BaCu2AgIn (I4mm)

BaCu2AgIn was built from BaAg3In (I4mm) by replacing 66.7% of the Ag by Cu in an ordered pattern.

How was it computed?
r2SCAN: meta-GGA DFT (VASP), gave the structure
PBEsol: plane-wave DFT (VASP), relaxed for itself
PET-OMat-S: machine-learned potential, relaxed for itself

Computing times, on virtual CPUs of a shared Intel Xeon server
Method | k-points | One run
r2SCAN (VASP) | 11×11×11 | not given
r2SCAN (GPAW) | 11×11×11 | 6.2 min on 8 CPUs
PBEsol (VASP) | 11×11×11 | not given
SCAN+rVV10 (VASP) | 11×11×11 | not given
PET-OMat-S | n/a | under 1 s on 1 CPU
One run is the wall time to compute the 5-atom cell from scratch, at fixed geometry with those k-points, plus any analysis of its bands, orbitals and charges, which differs between methods.

A machine-learned potential finds that this structure, once disturbed, distorts and gains at least 35 meV per atom. The density of states is a broadened average over interpolated bands, and can be 20% or more from the value at the Fermi level itself.

Where are the atoms?
The crystal is tetragonal (I4mm). Its primitive cell in fractional coordinates:
a, b, c = 6.039, 6.039, 6.039 Å; α, β, γ = 132.99°, 132.99°, 68.68°
Ag 0.3575 0.3575 0
Cu 0.7483 0.2483 0.5
Cu 0.2483 0.7483 0.5
In 0.6429 0.6429 0
Ba 0.0008 0.0008 0

What does the calculation predict?
Method | Formation energy (eV/atom) | Volume per atom (Å³) | Density of states within 0.4 eV of E_F (states/eV per atom)
r2SCAN | −0.117 | 23.14 | 0.45
PBEsol | −0.075 | 22.29 | 0.47
PET-OMat-S | −0.106 | 23.67 | n/a

It has no band gap in r2SCAN.

What is known of its stability?
At 0 K, PET-OMat-S finds it unstable, with imaginary vibration at the zone centre (down to 27i cm⁻¹).